Computed properties of HfMn3CuZn (R3m)

This crystal was derived from HfCu4Zn (F-43m) by replacing 75% of the Cu by Mn in an ordered pattern.

The geometry is from r2SCAN (our DFT code, 500 eV cutoff) under symmetry constraints. Values from the hybrid HSE06 (our DFT code) and PBEsol (our DFT code) follow a separate relaxation.

Computing times, on virtual CPUs of a shared AMD EPYC server
Method | k-points | One run
r2SCAN (our DFT code) | 9×9×9 | 72 s on 1 CPU
PBEsol (our DFT code) | 9×9×9 | 50 s on 1 CPU
LAK (VASP) | 9×9×9 | not given
HSE06 (our DFT code) | 7×7×7 | 56 s on 4 CPUs
One run is the wall time to compute the 6-atom cell from scratch, at fixed geometry with those k-points, plus any analysis of its bands, orbitals and charges, which differs between methods.

The properties listed below are for a state with no moment on Mn. The formation energy's elemental references include antiferromagnetic fcc Mn. HSE06 tends to make a metal's bands too wide and its moments too large, so a GGA is often nearer to measurement. The density of states is a broadened average over interpolated bands, and can be 20% or more from the value at the Fermi level itself. A review of the runs doubts the formation energy from r2SCAN (our DFT code) and LAK (VASP), as a missing or small moment may come from starting with too little spin, or none.

data_HfMn3CuZn
_symmetry_space_group_name_H-M 'R3m'
_symmetry_Int_Tables_number 160
_cell_length_a 4.649
_cell_length_b 4.649
_cell_length_c 12.438
_cell_angle_alpha 90
_cell_angle_beta 90
_cell_angle_gamma 120
loop_
_atom_site_label
_atom_site_fract_x
_atom_site_fract_y
_atom_site_fract_z
Mn1 0.5018 0.0037 0.127
Cu1 0 0 0.6248
Zn1 0 0 0.2418
Hf1 0 0 0.0025

At 0 K, r2SCAN finds no imaginary vibration at the zone centre. In r2SCAN it is unstable against its elements.

Property | Method and value
Formation energy (eV/atom) | r2SCAN gives 0.190, PBEsol gives −0.047
Volume per atom (Å³) | r2SCAN gives 12.93, HSE06 gives 13.02, PBEsol gives 12.74
Bulk modulus (GPa) | PBEsol gives 200
Density of states within 0.4 eV of E_F (states/eV per atom) | r2SCAN gives 0.89, HSE06 gives 0.60, PBEsol gives 0.98
Shear modulus (GPa) | PBEsol gives 82
Debye temperature from elasticity (K) | PBEsol gives 404

It has no band gap in r2SCAN, and the states at the Fermi level are mainly Mn d. It has none in HSE06 either. The machine-learned potential MACE-MPA-0 disagrees on the shear modulus, giving 54 GPa. VdW-DF2 in the program VASP disagrees on the volume per atom, giving 14.13 Å³.